Tetragonal LaYMg2Cd4 from first principles

This crystal was modelled from CeCd3 (Fm-3m) by replacing Ce by Y, then making a 1 + 1 superlattice of Y and La (001) planes, then replacing 33.3% of the Cd by Mg in an ordered pattern.

r2SCAN: meta-GGA DFT (our DFT code), gave the structure
PBEsol: plane-wave DFT (our DFT code), relaxed for itself
SevenNet-0: machine-learned potential, relaxed for itself

Computing times, on virtual CPUs of a shared AMD EPYC server
Method | k-points | One run
r2SCAN (our DFT code) | 8×8×6 | 81 s on 1 CPU
PBEsol (our DFT code) | 8×8×6 | 54 s on 1 CPU
r2SCAN+D3(BJ) (our DFT code) | 8×8×6 | 48 s on 1 CPU
HSE06 (our DFT code) | 7×7×5 | 52 s on 8 CPUs
SevenNet-0 | n/a | under 1 s on 1 CPU
One run is the wall time to compute the 8-atom cell from scratch, at fixed geometry with those k-points, plus any analysis of its bands, orbitals and charges, which differs between methods.

The density of states is a broadened average over interpolated bands, and can be 20% or more from the value at the Fermi level itself.

The crystal is tetragonal (P4/mmm). Its primitive cell in extended XYZ format, in Å:
8
Lattice="0 -5.1497 0 -5.1497 0 0 0 0 -7.3284" pbc="T T T"
Mg -2.575 -2.575 0
Mg 0 0 -3.664
Cd 0 -2.575 -5.404
Cd -2.575 0 -1.924
Cd -2.575 0 -5.404
Cd 0 -2.575 -1.924
La 0 0 0
Y -2.575 -2.575 -3.664

Formation energy (eV/atom): r2SCAN gives −0.360, PBEsol gives −0.340, SevenNet-0 gives −0.328
Volume per atom (Å³): r2SCAN gives 24.29, PBEsol gives 23.50, SevenNet-0 gives 24.85
Bulk modulus (GPa): r2SCAN gives 56, PBEsol gives 58, SevenNet-0 gives 50
Density of states within 0.4 eV of E_F (states/eV per atom): r2SCAN gives 0.35, PBEsol gives 0.38

It has no band gap in r2SCAN. It has none in HSE06 either. GAM in the program VASP disagrees on the density of states within 0.4 eV of E_F, giving 0.65 states/eV per atom.

At 0 K, PBEsol finds no imaginary vibration at the zone centre, though SevenNet-0 finds a vibration that is very soft or unstable. Its r2SCAN energy of mixing from LaYCd6 and LaYMg6 in the P4/mmm structure is −100 meV/atom.